Relaxed structures: MgZr2Mo

In MgZr2Mo, every Mg atom was replaced by Li, Ca, Cd or Hg. Each began in the structure of MgZr2Mo, and the atoms and the lattice relaxed within its symmetry.

MgZr2Mo (P4/mmm), relaxed in TM (VASP):
{"group": "P4/mmm", "cell": {"a": 3.428, "c": 6.89}, "sites": [["Mg", "1a", 0, 0, 0], ["Mo", "1b", 0, 0, 0.5], ["Zr", "2h", 0.5, 0.5, 0.2785]]}

MgZr2Mo (P4/mmm), relaxed in revTPSS (VASP):
{"group": "P4/mmm", "cell": {"a": 3.421, "c": 6.901}, "sites": [["Mg", "1a", 0, 0, 0], ["Mo", "1b", 0, 0, 0.5], ["Zr", "2h", 0.5, 0.5, 0.28]]}

LiZr2Mo (P4/mmm), relaxed in PBEsol (GPAW) (doubtful: it relaxed to a cell whose proportions differ from the given one's by over 8%):
{"group": "P4/mmm", "cell": {"a": 3.366, "c": 6.608}, "sites": [["Li", "1a", 0, 0, 0], ["Mo", "1b", 0, 0, 0.5], ["Zr", "2h", 0.5, 0.5, 0.2709]]}

LiZr2Mo (P4/mmm), relaxed in TM (VASP) (doubtful: it relaxed to a cell whose proportions differ from the given one's by over 8%):
{"group": "P4/mmm", "cell": {"a": 3.388, "c": 6.633}, "sites": [["Li", "1a", 0, 0, 0], ["Mo", "1b", 0, 0, 0.5], ["Zr", "2h", 0.5, 0.5, 0.2688]]}

LiZr2Mo (P4/mmm), relaxed in revTPSS (VASP) (doubtful: it relaxed to a cell whose proportions differ from the given one's by over 8%):
{"group": "P4/mmm", "cell": {"a": 3.385, "c": 6.633}, "sites": [["Li", "1a", 0, 0, 0], ["Mo", "1b", 0, 0, 0.5], ["Zr", "2h", 0.5, 0.5, 0.2702]]}

CaZr2Mo (P4/mmm), relaxed in PBEsol (GPAW):
{"group": "P4/mmm", "cell": {"a": 3.336, "c": 8.66}, "sites": [["Ca", "1a", 0, 0, 0], ["Mo", "1b", 0, 0, 0.5], ["Zr", "2h", 0.5, 0.5, 0.325]]}

CaZr2Mo (P4/mmm), relaxed in TM (VASP):
{"group": "P4/mmm", "cell": {"a": 3.371, "c": 8.654}, "sites": [["Ca", "1a", 0, 0, 0], ["Mo", "1b", 0, 0, 0.5], ["Zr", "2h", 0.5, 0.5, 0.3233]]}

CaZr2Mo (P4/mmm), relaxed in revTPSS (VASP):
{"group": "P4/mmm", "cell": {"a": 3.363, "c": 8.671}, "sites": [["Ca", "1a", 0, 0, 0], ["Mo", "1b", 0, 0, 0.5], ["Zr", "2h", 0.5, 0.5, 0.3244]]}

CdZr2Mo (P4/mmm), relaxed in PBEsol (GPAW):
{"group": "P4/mmm", "cell": {"a": 3.401, "c": 6.745}, "sites": [["Cd", "1a", 0, 0, 0], ["Mo", "1b", 0, 0, 0.5], ["Zr", "2h", 0.5, 0.5, 0.2755]]}

CdZr2Mo (P4/mmm), relaxed in TM (VASP):
{"group": "P4/mmm", "cell": {"a": 3.429, "c": 6.792}, "sites": [["Cd", "1a", 0, 0, 0], ["Mo", "1b", 0, 0, 0.5], ["Zr", "2h", 0.5, 0.5, 0.2751]]}

CdZr2Mo (P4/mmm), relaxed in revTPSS (VASP):
{"group": "P4/mmm", "cell": {"a": 3.422, "c": 6.772}, "sites": [["Cd", "1a", 0, 0, 0], ["Mo", "1b", 0, 0, 0.5], ["Zr", "2h", 0.5, 0.5, 0.2754]]}

HgZr2Mo (P4/mmm), relaxed in PBEsol (GPAW):
{"group": "P4/mmm", "cell": {"a": 3.413, "c": 6.691}, "sites": [["Hg", "1a", 0, 0, 0], ["Mo", "1b", 0, 0, 0.5], ["Zr", "2h", 0.5, 0.5, 0.2738]]}

HgZr2Mo (P4/mmm), relaxed in TM (VASP):
{"group": "P4/mmm", "cell": {"a": 3.441, "c": 6.7}, "sites": [["Hg", "1a", 0, 0, 0], ["Mo", "1b", 0, 0, 0.5], ["Zr", "2h", 0.5, 0.5, 0.2722]]}

HgZr2Mo (P4/mmm), relaxed in revTPSS (VASP):
{"group": "P4/mmm", "cell": {"a": 3.434, "c": 6.692}, "sites": [["Hg", "1a", 0, 0, 0], ["Mo", "1b", 0, 0, 0.5], ["Zr", "2h", 0.5, 0.5, 0.2728]]}

HgZr2Mo (P4/mmm), held on the lattice of MgZr2Mo, relaxed in r2SCAN (VASP):
{"group": "P4/mmm", "cell": {"a": 3.44, "c": 6.971}, "sites": [["Hg", "1a", 0, 0, 0], ["Mo", "1b", 0, 0, 0.5], ["Zr", "2h", 0.5, 0.5, 0.2776]]}

HgZr2Mo (P4/mmm), held on the lattice of MgZr2Mo, relaxed in PBEsol (GPAW):
{"group": "P4/mmm", "cell": {"a": 3.401, "c": 6.869}, "sites": [["Hg", "1a", 0, 0, 0], ["Mo", "1b", 0, 0, 0.5], ["Zr", "2h", 0.5, 0.5, 0.2767]]}

HgZr2Mo (P4/mmm), held on the lattice of MgZr2Mo, relaxed in TM (VASP):
{"group": "P4/mmm", "cell": {"a": 3.428, "c": 6.89}, "sites": [["Hg", "1a", 0, 0, 0], ["Mo", "1b", 0, 0, 0.5], ["Zr", "2h", 0.5, 0.5, 0.2753]]}

HgZr2Mo (P4/mmm), held on the lattice of MgZr2Mo, relaxed in revTPSS (VASP):
{"group": "P4/mmm", "cell": {"a": 3.421, "c": 6.901}, "sites": [["Hg", "1a", 0, 0, 0], ["Mo", "1b", 0, 0, 0.5], ["Zr", "2h", 0.5, 0.5, 0.2762]]}
